Relaxed structures from a DFT study of interstitial Pt in ZrO2 (P42/nmc)

They can include metastable forms and reference structures, such as a clean host or a free molecule. Learned potentials proposed many of the starting structures, and made any amorphous part.

A periodic cell (O40PtZr20), relaxed in HSE06:
61
Lattice="3.6008 7.2017 -5.2272 3.6008 7.2017 5.2272 7.2017 -3.6008 -5.2272" pbc="T T T"
O 9.747 2.638 -7.99
O 8.064 4.453 -7.655
Zr 6.347 4.41 -6.523
Zr 9.827 4.462 -6.529
O 6.788 6.212 -5.836
O 6.318 2.624 -5.484
O 10.009 2.692 -5.435
O 9.886 6.225 -5.406
O 13.412 9.815 -5.435
O 8.177 4.355 -4.981
O 4.578 4.543 -5.041
O 8.237 0.866 -4.885
O 11.568 8.066 -4.875
O 8.104 8.069 -4.84
O 7.568 -2.706 -4.595
Pt 5.927 8.055 -4.523
Zr 4.549 2.726 -3.964
Zr 11.63 9.911 -3.954
Zr 8.1 9.993 -3.989
Zr 8.068 6.151 -3.947
Zr 8.106 2.669 -3.844
Zr 4.31 6.137 -3.77
Zr 11.604 6.313 -3.843
Zr 7.973 -0.78 -3.75
O 2.695 2.565 -3.041
O 6.259 5.886 -3.039
O 6.306 2.855 -2.919
O 9.868 9.815 -2.876
O 6.299 10.172 -2.918
O 9.914 2.636 -2.829
O 9.819 6.282 -2.812
O 6.242 -0.968 -2.736
O 4.693 0.966 -2.469
O 4.371 4.467 -2.386
O 8.207 11.772 -2.393
O 8.017 0.921 -2.274
O 8.161 4.427 -2.341
O 11.651 7.943 -2.263
O 7.97 8.069 -2.338
O 4.505 7.98 -2.167
Zr 2.836 0.907 -1.701
Zr 6.266 4.495 -1.382
Zr 9.758 8.072 -1.377
Zr 6.394 11.719 -1.37
Zr 2.619 4.527 -1.257
Zr 6.301 0.832 -1.169
Zr 9.861 4.489 -1.213
Zr 6.285 8.163 -1.181
O 3.141 2.763 -0.525
O 6.433 6.311 -0.42
O 6.285 2.677 -0.273
O 6.344 9.992 -0.313
O 9.841 6.371 -0.206
O 8.094 4.481 0.238
O 8.072 8.139 0.238
O 4.678 4.583 0.255
O 4.592 8.128 0.384
Zr 8.13 6.296 1.225
Zr 4.46 6.31 1.298
O 6.333 6.493 2.13
O 4.443 8.102 3.021

A periodic cell (O40PtZr20, charge +5, net moment 1 μB), relaxed in DD-RSH-CAM:
61
Lattice="3.6008 7.2017 -5.2272 3.6008 7.2017 5.2272 7.2017 -3.6008 -5.2272" pbc="T T T"
O 9.804 2.74 -8.05
O 8.023 4.47 -7.669
Zr 6.233 4.303 -6.571
Zr 9.824 4.479 -6.571
O 6.376 6.27 -5.981
O 9.956 2.744 -5.451
O 9.85 6.333 -5.487
O 13.629 9.93 -5.473
O 6.225 2.637 -5.445
O 8.041 1.001 -5.092
O 8.139 4.428 -5.116
O 4.534 4.457 -5.067
O 11.694 8.172 -5.048
O 4.828 8.082 -4.68
O 7.783 8.105 -4.688
Zr 8.029 -0.679 -4.028
Zr 8.342 6.124 -4.013
Zr 8.122 2.726 -3.948
Zr 4.265 6.116 -3.949
Zr 11.766 6.434 -3.858
Zr 11.594 9.883 -3.886
Zr 4.586 2.705 -3.833
O 6.311 6.057 -3.554
Pt 6.306 7.993 -3.369
O 6.287 9.94 -2.954
O 6.368 -1.032 -2.843
O 2.725 2.701 -2.838
O 6.391 2.75 -2.822
O 9.858 2.745 -2.825
O 9.942 6.357 -2.831
O 9.792 9.815 -2.825
O 8.147 0.873 -2.479
O 8.092 4.593 -2.455
O 8.077 11.722 -2.464
O 4.505 4.542 -2.421
O 11.684 8.122 -2.402
O 4.605 1.032 -2.188
O 4.767 7.762 -2.128
O 7.853 7.846 -2.13
Zr 6.433 0.892 -1.383
Zr 2.722 1.066 -1.384
Zr 9.807 4.503 -1.375
Zr 6.297 4.423 -1.295
Zr 2.705 4.595 -1.319
Zr 9.893 8.054 -1.311
Zr 6.33 11.752 -1.28
Zr 6.316 8.106 -0.707
O 2.693 2.851 -0.268
O 6.172 2.663 -0.223
O 6.404 6.184 -0.203
O 9.976 6.254 -0.226
O 6.297 10.027 -0.137
O 8.114 4.393 0.177
O 4.53 4.622 0.164
O 4.541 8.166 0.443
O 8.1 8.063 0.455
Zr 4.512 2.952 1.19
Zr 8.111 6.141 1.319
Zr 4.452 6.35 1.397
O 6.325 6.462 2.306
O 4.459 8.133 3.035

A periodic cell (O40PtZr20, charge +4), relaxed in DD-RSH-CAM:
61
Lattice="3.6008 7.2017 -5.2272 3.6008 7.2017 5.2272 7.2017 -3.6008 -5.2272" pbc="T T T"
O 9.913 2.758 -8.128
O 8.084 4.479 -7.673
Zr 6.285 4.461 -6.565
Zr 9.89 4.463 -6.585
O 6.367 6.218 -5.606
O 6.244 2.676 -5.504
O 9.97 2.708 -5.512
O 9.828 6.318 -5.512
O 13.664 9.923 -5.521
O 8.042 0.983 -5.131
O 4.5 4.41 -5.081
O 8.171 4.39 -5.141
O 11.679 8.185 -5.069
O 4.833 8.086 -4.602
O 7.788 8.106 -4.592
Zr 7.993 -0.688 -4.054
Zr 8.208 6.072 -4.072
Zr 8.105 2.691 -3.981
Zr 4.397 6.071 -4.022
Zr 11.71 6.45 -3.877
Zr 11.684 9.892 -3.907
Zr 4.553 2.697 -3.829
Pt 6.307 8.093 -3.265
O 6.308 6.131 -3.101
O 6.295 10.057 -3.081
O 6.343 -0.982 -2.883
O 2.691 2.654 -2.9
O 6.364 2.707 -2.865
O 9.852 2.697 -2.869
O 9.852 6.389 -2.885
O 9.874 9.836 -2.892
O 8.123 0.875 -2.498
O 4.5 4.481 -2.456
O 8.09 4.52 -2.508
O 8.109 11.722 -2.459
O 11.709 8.121 -2.434
O 4.564 0.975 -2.131
O 4.76 8.046 -2.042
O 7.842 8.138 -2.03
Zr 6.416 0.883 -1.387
Zr 9.792 4.505 -1.393
Zr 9.902 8.118 -1.353
Zr 2.706 0.894 -1.329
Zr 6.29 4.448 -1.343
Zr 2.715 4.514 -1.345
Zr 6.325 11.744 -1.335
Zr 6.301 8.101 -0.626
O 2.691 2.775 -0.356
O 6.163 2.67 -0.28
O 9.97 6.267 -0.276
O 6.396 6.163 -0.205
O 6.233 10.034 -0.185
O 8.13 4.396 0.15
O 4.524 4.593 0.142
O 4.515 8.142 0.507
O 8.09 8.055 0.512
Zr 4.589 2.929 1.192
Zr 8.092 6.132 1.327
Zr 4.451 6.294 1.386
O 6.311 6.385 2.306
O 4.445 8.079 3.091

A periodic cell (O40PtZr20, charge +3, net moment 1 μB), relaxed in DD-RSH-CAM:
61
Lattice="3.6008 7.2017 -5.2272 3.6008 7.2017 5.2272 7.2017 -3.6008 -5.2272" pbc="T T T"
O 9.875 2.715 -8.121
O 8.065 4.475 -7.666
Zr 9.851 4.444 -6.583
Zr 6.277 4.482 -6.562
O 6.383 6.253 -5.608
O 6.242 2.677 -5.517
O 9.951 2.701 -5.488
O 9.898 6.257 -5.503
O 13.629 9.926 -5.507
O 8.059 0.969 -5.074
O 4.508 4.438 -5.061
O 8.13 4.403 -5.104
O 11.66 8.168 -5.016
O 8.12 8.096 -4.802
O 4.777 8.101 -4.618
Zr 8.22 6.121 -4.076
Zr 7.969 -0.704 -3.994
Zr 8.096 2.697 -3.956
Zr 4.384 6.102 -3.988
Zr 4.541 2.693 -3.863
Zr 11.71 6.433 -3.866
Zr 11.671 9.909 -3.926
Pt 6.337 8.104 -3.327
O 6.32 6.122 -3.104
O 6.297 10.085 -3.09
O 6.301 -0.965 -2.874
O 2.699 2.673 -2.904
O 6.337 2.729 -2.885
O 9.852 2.676 -2.862
O 9.864 6.364 -2.874
O 9.879 9.839 -2.901
O 8.101 4.509 -2.476
O 8.082 0.874 -2.422
O 4.494 4.501 -2.437
O 11.696 8.101 -2.39
O 8.103 11.72 -2.434
O 4.555 0.948 -2.239
O 7.889 8.136 -2.095
O 4.593 8.01 -2.003
Zr 6.299 4.472 -1.37
Zr 9.797 4.516 -1.368
Zr 2.719 0.899 -1.342
Zr 6.342 0.876 -1.313
Zr 2.713 4.506 -1.331
Zr 9.893 8.116 -1.344
Zr 6.31 11.751 -1.34
Zr 6.254 8.102 -0.721
O 2.747 2.744 -0.367
O 6.244 2.723 -0.298
O 9.972 6.283 -0.266
O 6.375 6.178 -0.22
O 6.238 10.028 -0.213
O 8.156 4.442 0.178
O 4.517 4.575 0.157
O 8.07 8.068 0.445
O 4.588 8.122 0.564
Zr 4.597 2.872 1.168
Zr 8.077 6.184 1.329
Zr 4.459 6.268 1.382
O 6.303 6.351 2.316
O 4.451 8.074 3.113

A periodic cell (O40PtZr20, charge +2), relaxed in DD-RSH-CAM:
61
Lattice="3.6008 7.2017 -5.2272 3.6008 7.2017 5.2272 7.2017 -3.6008 -5.2272" pbc="T T T"
O 9.914 2.752 -8.143
O 8.153 4.598 -7.571
Zr 9.965 4.468 -6.575
Zr 6.332 4.499 -6.548
O 6.219 6.298 -5.628
O 13.465 9.828 -5.551
O 10 2.69 -5.549
O 9.852 6.274 -5.476
O 6.297 2.731 -5.405
O 8.099 0.981 -5.071
O 8.157 4.405 -5.061
O 4.475 4.462 -5.056
O 11.593 8.116 -5.014
O 7.911 8.075 -4.551
Zr 8.003 -0.793 -4.108
Zr 4.383 6.215 -4.079
Zr 8.237 6.072 -3.993
Zr 11.769 9.867 -3.978
Zr 8.096 2.683 -3.909
Zr 4.566 2.784 -3.866
Zr 11.72 6.355 -3.883
Zr 8.298 10.015 -3.837
Pt 6.283 8.036 -3.355
O 6.296 6.062 -3.141
O 6.269 10.032 -3.137
O 6.38 -0.935 -2.864
O 2.733 2.652 -2.928
O 9.909 2.665 -2.915
O 6.332 2.68 -2.817
O 9.862 6.393 -2.845
O 10.058 9.984 -2.841
O 8.123 0.912 -2.448
O 4.503 4.457 -2.402
O 8.107 4.486 -2.406
O 11.766 8.094 -2.438
O 8.132 11.672 -2.406
O 4.694 8.01 -2.191
O 4.552 0.83 -2.082
O 8.165 8.591 -1.898
Zr 2.665 0.884 -1.422
Zr 6.321 11.713 -1.398
Zr 6.421 0.856 -1.341
Zr 6.293 4.426 -1.313
Zr 2.731 4.459 -1.328
Zr 9.892 4.548 -1.28
Zr 10.004 8.188 -1.325
Zr 6.409 8.145 -0.791
O 2.482 2.66 -0.423
O 6.328 6.193 -0.295
O 9.812 6.415 -0.258
O 6.201 2.651 -0.228
O 6.18 10.037 -0.233
O 4.465 4.464 0.212
O 8.127 4.453 0.237
O 0.556 0.901 0.284
O 4.542 8.113 0.366
O 7.93 8.108 0.617
Zr 4.467 6.263 1.274
Zr 8.13 6.196 1.389
O 6.276 6.315 2.277
O 4.435 8.146 2.89

A periodic cell (O40PtZr20, charge +1, net moment 1 μB), relaxed in DD-RSH-CAM:
61
Lattice="3.6008 7.2017 -5.2272 3.6008 7.2017 5.2272 7.2017 -3.6008 -5.2272" pbc="T T T"
O 9.883 2.807 -8.188
O 8.129 4.633 -7.573
Zr 9.967 4.45 -6.601
Zr 6.356 4.457 -6.53
O 10.077 2.665 -5.616
O 6.374 6.286 -5.642
O 13.443 9.863 -5.572
O 9.875 6.221 -5.463
O 6.308 2.71 -5.382
O 8.203 4.327 -5.06
O 4.486 4.494 -5.07
O 8.125 0.926 -4.994
O 11.524 8.117 -4.915
O 8.212 8.05 -4.568
Zr 4.373 6.237 -4.05
Zr 8.05 -0.847 -3.994
Zr 8.218 6.025 -4.021
Zr 11.734 9.92 -4.007
Zr 4.49 2.804 -3.884
Zr 11.667 6.349 -3.876
Zr 8.023 2.641 -3.832
Zr 8.276 10.003 -3.833
Pt 6.403 7.955 -3.459
O 6.274 5.843 -3.154
O 9.905 2.547 -2.986
O 6.281 10.177 -3.03
O 6.375 -0.938 -2.852
O 2.68 2.589 -2.901
O 6.241 2.709 -2.813
O 9.823 6.374 -2.801
O 10.065 9.983 -2.829
O 4.399 4.449 -2.41
O 8.139 4.403 -2.395
O 11.757 8.06 -2.364
O 8.201 11.712 -2.405
O 8.041 0.962 -2.333
O 4.66 8.055 -2.305
O 4.521 0.798 -2.115
O 8.168 8.656 -1.917
Zr 2.608 0.861 -1.46
Zr 6.354 11.729 -1.454
Zr 6.249 4.482 -1.368
Zr 2.704 4.415 -1.271
Zr 9.986 8.177 -1.301
Zr 6.329 0.879 -1.219
Zr 9.861 4.598 -1.243
Zr 6.369 8.207 -0.89
O 6.303 6.26 -0.383
O 2.626 2.615 -0.344
O 6.258 2.713 -0.23
O 9.819 6.421 -0.215
O 6.181 10.076 -0.199
O 0.643 0.908 0.23
O 4.516 4.467 0.206
O 8.121 4.521 0.246
O 4.541 8.132 0.314
O 7.914 8.14 0.554
Zr 4.46 6.271 1.223
Zr 8.136 6.269 1.406
O 6.261 6.405 2.224
O 4.374 8.11 2.856

A periodic cell (O40PtZr20), relaxed in DD-RSH-CAM:
61
Lattice="3.6008 7.2017 -5.2272 3.6008 7.2017 5.2272 7.2017 -3.6008 -5.2272" pbc="T T T"
O 9.745 2.632 -8.004
O 8.066 4.443 -7.644
Zr 6.35 4.404 -6.526
Zr 9.829 4.461 -6.527
O 6.789 6.2 -5.844
O 6.314 2.623 -5.497
O 10.016 2.693 -5.445
O 9.884 6.22 -5.415
O 13.411 9.816 -5.447
O 8.182 4.349 -4.97
O 4.58 4.54 -5.032
O 8.237 0.869 -4.877
O 11.557 8.063 -4.86
O 8.105 8.068 -4.828
O 7.558 -2.704 -4.586
Pt 5.923 8.059 -4.519
Zr 4.547 2.723 -3.968
Zr 8.071 6.147 -3.951
Zr 11.627 9.91 -3.957
Zr 8.104 10 -3.998
Zr 8.108 2.665 -3.841
Zr 4.309 6.131 -3.774
Zr 11.598 6.309 -3.838
Zr 7.974 -0.774 -3.747
O 2.693 2.565 -3.049
O 6.263 5.885 -3.045
O 6.306 2.86 -2.933
O 9.869 9.806 -2.892
O 6.305 10.192 -2.936
O 9.913 2.624 -2.842
O 9.814 6.287 -2.823
O 6.238 -0.967 -2.747
O 4.698 0.975 -2.45
O 4.369 4.477 -2.379
O 8.215 11.782 -2.383
O 8.016 0.911 -2.261
O 8.159 4.418 -2.328
O 11.652 7.932 -2.251
O 7.963 8.072 -2.325
O 4.502 7.991 -2.157
Zr 2.837 0.908 -1.71
Zr 6.264 4.496 -1.389
Zr 9.753 8.072 -1.378
Zr 6.401 11.719 -1.377
Zr 2.619 4.531 -1.256
Zr 6.303 0.827 -1.163
Zr 9.858 4.489 -1.204
Zr 6.281 8.161 -1.173
O 3.146 2.772 -0.534
O 6.437 6.309 -0.425
O 6.287 2.676 -0.287
O 6.346 9.993 -0.324
O 9.837 6.371 -0.213
O 8.067 8.139 0.248
O 8.101 4.482 0.253
O 4.683 4.587 0.264
O 4.597 8.126 0.398
Zr 8.131 6.301 1.221
Zr 4.46 6.31 1.3
O 6.336 6.502 2.122
O 4.439 8.104 3.034

A periodic cell (O40PtZr20, charge +3, atomic moments summing to 0.9 μB), relaxed in r2SCAN:
61
Lattice="3.6008 7.2017 -5.2272 3.6008 7.2017 5.2272 7.2017 -3.6008 -5.2272" pbc="T T T"
O 9.922 2.76 -8.101
O 8.11 4.498 -7.637
Zr 6.294 4.495 -6.556
Zr 9.911 4.484 -6.566
O 6.267 6.264 -5.559
O 6.26 2.704 -5.461
O 9.957 2.717 -5.485
O 9.843 6.321 -5.474
O 13.547 9.879 -5.499
O 8.078 0.991 -5.123
O 4.483 4.431 -5.09
O 8.145 4.436 -5.098
O 11.662 8.155 -5.072
O 7.853 8.104 -4.655
Zr 7.983 -0.722 -4.071
Zr 8.107 2.704 -3.954
Zr 4.402 6.129 -4.048
Zr 8.234 6.108 -3.996
Zr 8.216 10.099 -3.981
Zr 11.718 6.412 -3.902
Zr 11.731 9.898 -3.928
Zr 4.541 2.729 -3.849
Pt 6.272 8.099 -3.346
O 6.308 6.109 -3.054
O 6.281 10.09 -3.068
O 6.341 -0.961 -2.851
O 2.693 2.649 -2.889
O 9.866 2.68 -2.855
O 9.927 9.892 -2.871
O 6.348 2.721 -2.839
O 9.899 6.358 -2.848
O 8.097 0.896 -2.492
O 11.733 8.127 -2.453
O 4.495 4.484 -2.446
O 8.124 4.519 -2.441
O 8.112 11.712 -2.449
O 4.546 0.924 -2.156
O 4.699 8.062 -2.133
O 8.017 8.2 -2.041
Zr 6.398 0.885 -1.364
Zr 6.301 11.73 -1.363
Zr 2.685 0.902 -1.344
Zr 2.722 4.52 -1.331
Zr 6.293 4.455 -1.337
Zr 9.867 4.527 -1.311
Zr 9.947 8.157 -1.348
Zr 6.348 8.103 -0.753
O 2.633 2.743 -0.346
O 6.189 2.677 -0.254
O 9.895 6.347 -0.255
O 6.355 6.191 -0.19
O 6.242 10.014 -0.197
O 4.501 4.561 0.149
O 8.129 4.441 0.185
O 0.864 0.904 0.392
O 4.511 8.138 0.407
O 8.043 8.083 0.519
Zr 8.1 6.18 1.356
Zr 4.461 6.315 1.361
O 6.305 6.333 2.347
O 4.455 8.057 2.957

A periodic cell (O40PtZr20, charge +1, atomic moments summing to 0.9 μB), relaxed in r2SCAN:
61
Lattice="3.6008 7.2017 -5.2272 3.6008 7.2017 5.2272 7.2017 -3.6008 -5.2272" pbc="T T T"
O 9.719 2.6 -7.974
O 8.108 4.5 -7.704
Zr 6.368 4.429 -6.545
Zr 9.853 4.448 -6.537
O 6.904 6.247 -5.915
O 6.272 2.657 -5.459
O 10.02 2.674 -5.466
O 9.936 6.209 -5.422
O 13.402 9.865 -5.422
O 4.587 4.597 -5.058
O 8.179 4.348 -5.026
O 8.197 0.916 -4.917
O 11.582 8.1 -4.892
O 8.392 8.131 -4.848
O 7.612 -2.67 -4.706
Pt 6.137 7.977 -4.382
Zr 4.552 2.743 -3.962
Zr 8.213 6.143 -4.002
Zr 11.635 9.972 -3.999
Zr 8.039 -0.784 -3.801
Zr 8.12 2.672 -3.847
Zr 4.207 6.197 -3.813
Zr 11.689 6.34 -3.849
Zr 8.145 9.946 -3.848
O 6.246 6.204 -3.264
O 2.738 2.685 -2.889
O 6.32 2.856 -2.898
O 9.917 2.705 -2.829
O 9.884 6.279 -2.803
O 9.918 9.878 -2.824
O 6.307 10.129 -2.807
O 6.295 -0.891 -2.749
O 4.669 1.011 -2.447
O 4.431 4.53 -2.386
O 8.106 4.559 -2.4
O 8.205 11.791 -2.41
O 8.071 0.962 -2.301
O 11.664 7.952 -2.261
O 8.024 8.138 -2.305
O 4.482 8.008 -2.22
Zr 2.811 0.828 -1.698
Zr 6.28 4.473 -1.377
Zr 6.394 11.748 -1.351
Zr 2.649 4.44 -1.25
Zr 9.876 4.554 -1.263
Zr 9.826 8.099 -1.339
Zr 6.335 0.848 -1.184
Zr 6.266 8.203 -1.173
O 6.205 6.289 -0.482
O 2.632 2.526 -0.27
O 6.357 2.761 -0.26
O 9.853 6.402 -0.193
O 6.319 10.027 -0.212
O 4.452 4.426 0.22
O 8.095 4.555 0.182
O 7.994 8.128 0.265
O 4.605 8.14 0.373
Zr 4.468 6.27 1.22
Zr 8.196 6.312 1.27
O 6.335 6.457 2.089
O 4.471 8.1 2.979
